Relaxed structures: InAlPAs

Shear strain was applied to InAlPAs between [100] and [010]. The strain is the decrease of the right angle between them, in hundredths of a radian. Indices refer to the conventional cell of the ordered crystal (Pmm2). On the tetragonal axes of the simpler crystal in which P and As aren't told apart, [010] is of the type <100> and [100] is of the type <100>. Only the atoms relaxed in the strained cells.

InAlPAs (Pmm2), +1.8% shear strain between [100] and [010], relaxed in PBEsol (GPAW):
{"group": "P2", "cell": {"a": 4.078, "b": 17.289, "c": 4.087, "beta": 91.03}, "sites": [["Al", "1a", 0, 0.6634, 0], ["Al", "1d", 0.5, 0.515, 0.5], ["Al", "1d", 0.5, 0.8125, 0.5], ["As", "1b", 0, 0.0772, 0.5], ["As", "1c", 0.5, 0.2621, 0], ["As", "1c", 0.5, 0.8917, 0], ["In", "1a", 0, 0.3546, 0], ["In", "1a", 0, 0.9849, 0], ["In", "1d", 0.5, 0.1698, 0.5], ["P", "1b", 0, 0.4418, 0.5], ["P", "1b", 0, 0.7378, 0.5], ["P", "1c", 0.5, 0.5891, 0]]}

InAlPAs (Pmm2), +3.6% shear strain between [100] and [010], relaxed in PBEsol (GPAW):
{"group": "P2", "cell": {"a": 4.079, "b": 17.289, "c": 4.087, "beta": 92.06}, "sites": [["Al", "1a", 0, 0.6634, 0], ["Al", "1d", 0.5, 0.515, 0.5], ["Al", "1d", 0.5, 0.8125, 0.5], ["As", "1b", 0, 0.0772, 0.5], ["As", "1c", 0.5, 0.2621, 0], ["As", "1c", 0.5, 0.8917, 0], ["In", "1a", 0, 0.3546, 0], ["In", "1a", 0, 0.985, 0], ["In", "1d", 0.5, 0.1698, 0.5], ["P", "1b", 0, 0.4418, 0.5], ["P", "1b", 0, 0.7378, 0.5], ["P", "1c", 0.5, 0.5891, 0]]}

InAlPAs (Pmm2), +5.4% shear strain between [100] and [010], relaxed in PBEsol (GPAW):
{"group": "P2", "cell": {"a": 4.079, "b": 17.289, "c": 4.088, "beta": 93.09}, "sites": [["Al", "1a", 0, 0.6635, 0], ["Al", "1d", 0.5, 0.515, 0.5], ["Al", "1d", 0.5, 0.8125, 0.5], ["As", "1b", 0, 0.0773, 0.5], ["As", "1c", 0.5, 0.2621, 0], ["As", "1c", 0.5, 0.8918, 0], ["In", "1a", 0, 0.3546, 0], ["In", "1a", 0, 0.985, 0], ["In", "1d", 0.5, 0.1698, 0.5], ["P", "1b", 0, 0.4417, 0.5], ["P", "1b", 0, 0.7378, 0.5], ["P", "1c", 0.5, 0.5891, 0]]}
